Relaxed structures: CoNiCr4S8

One point defect at a time was put into CoNiCr4S8: Ni-on-S antisite (next to 1 Co and 3 Cr); Li interstitial; H interstitial. The perfect cell has 28 atoms. Its lattice was held, and the atoms relaxed.

CoNiCr4S8 (I-4m2), spin-polarized, relaxed in PBEsol (doubtful):
{"group": "I-4m2", "cell": {"a": 6.751, "c": 9.547}, "sites": [["Co", "2d", 0, 0.5, 0.75], ["Cr", "8i", 0, 0.2503, 0.3749], ["Ni", "2a", 0, 0, 0], ["S", "8i", 0, 0.2415, 0.6207], ["S", "8i", 0, 0.2598, 0.13]]}

A neutral Ni-on-S antisite (next to 1 Co and 3 Cr) in CoNiCr4S8 (I-4m2), 28-atom cell, spin-polarized, relaxed in PBEsol (doubtful):
28
Lattice="0 4.7734 -4.7734 0 4.7734 4.7734 9.5468 0 0" pbc="T T T"
S 3.527 3.78 -3.78
Cr 5.922 3.627 -3.627
S 1.171 5.954 -3.592
S 8.275 3.51 -3.51
Cr 3.339 6.168 -3.331
Co 2.419 2.399 -2.399
Cr 1.397 6.154 -1.381
Cr 3.339 8.104 -1.395
S 8.291 1.27 -1.27
S 6.036 3.519 -1.284
Cr 5.959 1.199 -1.199
Cr 8.409 3.611 -1.166
S 3.6 5.936 -1.163
S 8.525 5.968 -1.194
S 1.171 8.365 -1.181
Ni 3.528 0.951 -0.951
S 1.273 3.69 -1.046
Ni 9.445 0.001 -0.001
Ni 4.881 4.765 0.009
S 5.735 1.214 1.135
S 1.273 5.819 1.083
S 3.62 3.573 1.2
S 8.536 3.587 1.186
Cr 8.409 5.939 1.162
S 6.036 6.058 1.255
Cr 1.448 3.362 1.411
Co 7.128 2.398 2.375
S 5.735 3.639 3.559

A neutral Li interstitial in CoNiCr4S8 (I-4m2), 28-atom cell, spin-polarized, relaxed in PBEsol (doubtful):
29
Lattice="0 4.7734 -4.7734 0 4.7734 4.7734 9.5468 0 0" pbc="T T T"
S 5.95 5.909 -3.592
Co 7.229 7.044 -2.278
S 5.978 3.542 -1.26
S 3.498 6.087 -1.321
Cr 8.34 3.509 -1.158
S 1.14 3.612 -1.155
Cr 1.193 5.968 -1.202
S 8.425 5.83 -1.064
S 5.95 8.358 -1.143
Ni 4.693 4.873 -0.107
Ni 9.541 9.506 0.033
Cr 3.58 1.221 1.138
S 3.612 8.42 1.12
S 1.24 1.235 1.231
Cr 1.178 3.575 1.191
S 3.5 3.584 1.182
Li 5.946 3.58 1.186
S 8.395 3.551 1.215
S 1.14 5.921 1.154
S 5.978 6.026 1.223
Cr 5.96 8.35 1.189
Cr 8.339 5.924 1.257
S 8.301 8.265 1.274
Co 2.377 7.184 2.355
S 1.24 3.534 3.531
Cr 3.581 3.627 3.544
S 3.617 5.959 3.581
Cr 5.958 5.953 3.586
S 8.291 5.961 3.578

A neutral H interstitial in CoNiCr4S8 (I-4m2), 28-atom cell, spin-polarized, relaxed in PBEsol (doubtful):
29
Lattice="0 4.7734 -4.7734 0 4.7734 4.7734 9.5468 0 0" pbc="T T T"
Cr 3.564 5.949 -3.575
S 5.909 5.884 -3.628
S 6.008 3.526 -1.236
S 1.137 3.624 -1.157
Cr 8.339 3.613 -1.216
Cr 1.164 5.97 -1.204
S 3.52 5.996 -1.23
S 8.343 5.978 -1.212
Cr 3.564 8.341 -1.184
S 5.909 8.393 -1.118
Ni 4.775 4.743 0.022
S 8.415 3.638 1.128
S 1.137 5.923 1.142
S 1.223 1.236 1.232
Cr 1.193 3.569 1.198
S 6.008 6.002 1.239
Cr 8.339 5.982 1.153
Cr 5.976 8.326 1.213
S 8.304 8.319 1.22
S 3.616 8.378 1.161
S 3.523 3.513 1.253
H 6.191 3.337 1.428
Co 7.068 2.474 2.291
Co 2.366 7.153 2.387
S 1.223 3.534 3.53
S 8.287 6.037 3.503
S 3.599 5.917 3.623
Cr 5.947 5.963 3.576
Ni 9.527 4.791 4.748
